Relaxed structures: Si3As4

One point defect at a time was put into Si3As4: Si vacancy; As-on-Si antisite; As vacancy. The perfect cell has 28 atoms. Its lattice was held, and the atoms relaxed.

Si3As4 (P-43m), relaxed in PBEsol+D3(BJ) (GPAW):
{"group": "P-43m", "cell": {"a": 5.229}, "sites": [["As", "4e", 0.2837, 0.2837, 0.7163], ["Si", "3d", 0, 0, 0.5]]}

A neutral Si vacancy in Si3As4 (P-43m), 28-atom cell, relaxed in r2SCAN (VASP):
{"group": "I-42m", "cell": {"a": 10.654, "c": 10.654}, "sites": [["As", "8i", 0.0863, 0.0863, 0.8717], ["As", "8i", 0.1444, 0.1444, 0.4015], ["As", "16j", 0.1354, 0.3573, 0.1126], ["Si", "2b", 0, 0, 0.5], ["Si", "4c", 0, 0.5, 0], ["Si", "16j", 0.0033, 0.2475, 0.2597]]}

A neutral Si vacancy in Si3As4 (P-43m), 28-atom cell, relaxed in PBEsol (VASP):
{"group": "I-42m", "cell": {"a": 10.585, "c": 10.585}, "sites": [["As", "8i", 0.0864, 0.0864, 0.6249], ["As", "8i", 0.1466, 0.1466, 0.0956], ["As", "16j", 0.1377, 0.3543, 0.3896], ["Si", "2a", 0, 0, 0], ["Si", "4c", 0, 0.5, 0], ["Si", "16j", 0.0031, 0.2471, 0.2399]]}

A neutral As-on-Si antisite in Si3As4 (P-43m), 28-atom cell, relaxed in r2SCAN (VASP):
{"group": "I-42m", "cell": {"a": 10.654, "c": 10.654}, "sites": [["As", "2a", 0, 0, 0], ["As", "8i", 0.1383, 0.1383, 0.3856], ["As", "8i", 0.1478, 0.1478, 0.8856], ["As", "16j", 0.1375, 0.3617, 0.1117], ["Si", "2b", 0, 0, 0.5], ["Si", "4c", 0, 0.5, 0], ["Si", "16j", 0.0013, 0.2517, 0.7498]]}

A neutral As-on-Si antisite in Si3As4 (P-43m), 28-atom cell, relaxed in PBEsol (VASP):
{"group": "I-42m", "cell": {"a": 10.585, "c": 10.585}, "sites": [["As", "2b", 0, 0, 0.5], ["As", "8i", 0.1408, 0.1408, 0.1124], ["As", "8i", 0.15, 0.15, 0.6107], ["As", "16j", 0.1405, 0.3594, 0.3908], ["Si", "2a", 0, 0, 0], ["Si", "4c", 0, 0.5, 0], ["Si", "16j", 0.0012, 0.2516, 0.7495]]}

A neutral As vacancy in Si3As4 (P-43m), 28-atom cell, relaxed in r2SCAN (VASP):
27
Lattice="-3.0756 8.6991 0 3.0756 4.3495 7.5336 9.2268 0 0" pbc="T T T"
As 0.837 7.716 1.682
Si 7.695 1.089 1.816
Si 4.605 3.274 1.816
Si 1.576 5.435 1.863
Si -1.561 7.653 1.863
As 0.853 1.255 1.967
As 3.967 5.578 1.967
As 6.975 3.348 2.286
As 3.502 2.3 3.724
As 1.013 4.033 3.724
As 6.532 6.655 3.724
As 4.068 8.424 3.724
Si 1.556 8.733 3.736
Si 6.958 3.325 4.765
As 3.936 5.631 5.419
As 7.064 9.943 5.419
Si 4.673 3.366 5.548
Si 4.684 9.883 5.548
Si 1.573 5.426 5.559
Si 7.659 7.647 5.559
As 0.825 7.699 5.778
As 9.75 4.374 7.445
As 7.017 6.306 7.445
Si 4.646 6.622 7.46
As 3.632 8.801 7.457
As 0.928 10.713 7.457
Si 7.762 10.942 7.46

A neutral As vacancy in Si3As4 (P-43m), 28-atom cell, relaxed in PBEsol (VASP):
27
Lattice="-3.0556 8.6424 0 3.0556 4.3212 7.4845 9.1667 0 0" pbc="T T T"
As 0.856 7.7 1.691
Si 7.608 1.062 1.802
Si 4.568 3.211 1.802
Si 1.505 5.391 1.896
Si 7.628 7.543 1.896
As 0.829 1.242 2.024
As 3.942 5.522 2.024
As 6.955 3.362 2.079
As 3.538 2.238 3.739
As 3.978 8.409 3.739
As 9.926 4.009 3.755
As 6.574 6.379 3.755
Si 1.545 8.675 3.776
Si 7.089 3.552 4.517
As 3.889 5.638 5.319
As 7.067 9.873 5.319
Si 4.764 3.409 5.466
Si 4.673 9.955 5.466
Si 1.515 5.37 5.552
Si 7.606 7.545 5.552
As 9.999 7.667 5.845
As 9.619 4.292 7.412
As 6.944 6.184 7.412
Si 4.572 6.586 7.414
As 3.576 8.81 7.375
As 0.995 10.634 7.375
Si 7.733 10.833 7.414

A neutral As vacancy in Si3As4 (P-43m), 28-atom cell, relaxed in PBEsol+D3(BJ) (GPAW):
27
Lattice="-3.0189 8.5389 0 3.0189 4.2694 7.3949 9.0568 0 0" pbc="T T T"
As 0.847 7.61 1.623
Si 7.538 1.077 1.778
Si 4.533 3.202 1.778
Si 1.519 5.331 1.838
Si 7.531 7.484 1.838
As 0.849 1.243 1.982
As 3.9 5.49 1.982
As 6.894 3.354 2.191
As 3.392 2.254 3.658
As 0.926 3.899 3.664
As 6.378 6.447 3.664
As 4.005 8.225 3.658
Si 1.547 8.601 3.684
Si 6.92 3.39 4.657
As 3.861 5.553 5.271
As 6.959 9.767 5.271
Si 4.621 3.309 5.436
Si 4.591 9.735 5.436
Si 1.513 5.322 5.462
Si 7.525 7.476 5.462
As 0.836 7.594 5.738
As 9.48 4.287 7.312
As 6.911 6.103 7.312
Si 4.559 6.507 7.324
As 3.492 8.655 7.308
As 0.95 10.452 7.308
Si 7.626 10.743 7.324
